Relaxed structures: CrPt2Al

One point defect at a time was put into CrPt2Al: Al vacancy; Cr vacancy; Al-on-Cr antisite. The perfect cell has 32 atoms. Its lattice was held, and the atoms relaxed.

CrPt2Al (P4/mmm), spin-polarized, relaxed in r2SCAN+rVV10:
{"group": "P4/mmm", "cell": {"a": 4.006, "c": 3.595}, "sites": [["Al", "1c", 0.5, 0.5, 0], ["Cr", "1a", 0, 0, 0], ["Pt", "2e", 0, 0.5, 0.5]]}

A neutral Al vacancy in CrPt2Al (P4/mmm), 32-atom cell, spin-polarized, relaxed in r2SCAN:
{"group": "I4/mmm", "cell": {"a": 8.043, "c": 14.41}, "sites": [["Al", "2b", 0, 0, 0.5], ["Al", "4c", 0, 0.5, 0], ["Al", "4d", 0, 0.5, 0.25], ["Al", "4e", 0, 0, 0.2501], ["Cr", "8f", 0.25, 0.25, 0.25], ["Cr", "8h", 0.2397, 0.2397, 0], ["Pt", "16n", 0, 0.2498, 0.3776], ["Pt", "16n", 0, 0.2504, 0.1289]]}

A neutral Al vacancy in CrPt2Al (P4/mmm), 32-atom cell, spin-polarized, relaxed in PBEsol:
{"group": "I4/mmm", "cell": {"a": 7.921, "c": 14.51}, "sites": [["Al", "2a", 0, 0, 0], ["Al", "4c", 0, 0.5, 0], ["Al", "4d", 0, 0.5, 0.25], ["Al", "4e", 0, 0, 0.2495], ["Cr", "8f", 0.25, 0.25, 0.25], ["Cr", "8h", 0.2403, 0.2403, 0.5], ["Pt", "16n", 0, 0.2492, 0.3725], ["Pt", "16n", 0, 0.2504, 0.1231]]}

A neutral Al vacancy in CrPt2Al (P4/mmm), 32-atom cell, spin-polarized, relaxed in r2SCAN+rVV10:
{"group": "I4/mmm", "cell": {"a": 8.013, "c": 14.379}, "sites": [["Al", "2a", 0, 0, 0], ["Al", "4c", 0, 0.5, 0], ["Al", "4d", 0, 0.5, 0.25], ["Al", "4e", 0, 0, 0.2498], ["Cr", "8f", 0.25, 0.25, 0.25], ["Cr", "8h", 0.2398, 0.2398, 0.5], ["Pt", "16n", 0, 0.25, 0.3715], ["Pt", "16n", 0, 0.25, 0.1225]]}

A neutral Cr vacancy in CrPt2Al (P4/mmm), 32-atom cell, spin-polarized, relaxed in r2SCAN:
{"group": "I4/mmm", "cell": {"a": 8.043, "c": 14.41}, "sites": [["Al", "8f", 0.25, 0.25, 0.25], ["Al", "8h", 0.2427, 0.2427, 0], ["Cr", "2b", 0, 0, 0.5], ["Cr", "4c", 0, 0.5, 0], ["Cr", "4d", 0, 0.5, 0.25], ["Cr", "4e", 0, 0, 0.2497], ["Pt", "16n", 0, 0.2472, 0.1236], ["Pt", "16n", 0, 0.2502, 0.3756]]}

A neutral Cr vacancy in CrPt2Al (P4/mmm), 32-atom cell, spin-polarized, relaxed in PBEsol:
{"group": "I4/mmm", "cell": {"a": 7.921, "c": 14.51}, "sites": [["Al", "8f", 0.25, 0.25, 0.25], ["Al", "8h", 0.2424, 0.2424, 0], ["Cr", "2b", 0, 0, 0.5], ["Cr", "4c", 0, 0.5, 0], ["Cr", "4d", 0, 0.5, 0.25], ["Cr", "4e", 0, 0, 0.2496], ["Pt", "16n", 0, 0.2483, 0.1247], ["Pt", "16n", 0, 0.2499, 0.3754]]}

A neutral Cr vacancy in CrPt2Al (P4/mmm), 32-atom cell, spin-polarized, relaxed in r2SCAN+rVV10:
{"group": "I4/mmm", "cell": {"a": 8.013, "c": 14.379}, "sites": [["Al", "8f", 0.25, 0.25, 0.25], ["Al", "8h", 0.2428, 0.2428, 0], ["Cr", "2b", 0, 0, 0.5], ["Cr", "4c", 0, 0.5, 0], ["Cr", "4d", 0, 0.5, 0.25], ["Cr", "4e", 0, 0, 0.2497], ["Pt", "16n", 0, 0.2472, 0.1236], ["Pt", "16n", 0, 0.2502, 0.3756]]}

A neutral Al-on-Cr antisite in CrPt2Al (P4/mmm), 32-atom cell, spin-polarized, relaxed in r2SCAN:
{"group": "I4/mmm", "cell": {"a": 8.043, "c": 14.41}, "sites": [["Al", "2a", 0, 0, 0], ["Al", "8f", 0.25, 0.25, 0.25], ["Al", "8h", 0.2458, 0.2458, 0.5], ["Cr", "2b", 0, 0, 0.5], ["Cr", "4c", 0, 0.5, 0], ["Cr", "4d", 0, 0.5, 0.25], ["Cr", "4e", 0, 0, 0.2492], ["Pt", "16n", 0, 0.2478, 0.1215], ["Pt", "16n", 0, 0.2506, 0.3746]]}

A neutral Al-on-Cr antisite in CrPt2Al (P4/mmm), 32-atom cell, spin-polarized, relaxed in PBEsol:
{"group": "I4/mmm", "cell": {"a": 7.921, "c": 14.51}, "sites": [["Al", "2a", 0, 0, 0], ["Al", "8f", 0.25, 0.25, 0.25], ["Al", "8h", 0.2449, 0.2449, 0.5], ["Cr", "2b", 0, 0, 0.5], ["Cr", "4c", 0, 0.5, 0], ["Cr", "4d", 0, 0.5, 0.25], ["Cr", "4e", 0, 0, 0.2489], ["Pt", "16n", 0, 0.2489, 0.1223], ["Pt", "16n", 0, 0.2502, 0.3743]]}

A neutral Al-on-Cr antisite in CrPt2Al (P4/mmm), 32-atom cell, spin-polarized, relaxed in r2SCAN+rVV10:
{"group": "I4/mmm", "cell": {"a": 8.013, "c": 14.379}, "sites": [["Al", "2a", 0, 0, 0], ["Al", "8f", 0.25, 0.25, 0.25], ["Al", "8h", 0.2458, 0.2458, 0.5], ["Cr", "2b", 0, 0, 0.5], ["Cr", "4c", 0, 0.5, 0], ["Cr", "4d", 0, 0.5, 0.25], ["Cr", "4e", 0, 0, 0.2492], ["Pt", "16n", 0, 0.2479, 0.1216], ["Pt", "16n", 0, 0.2506, 0.3746]]}
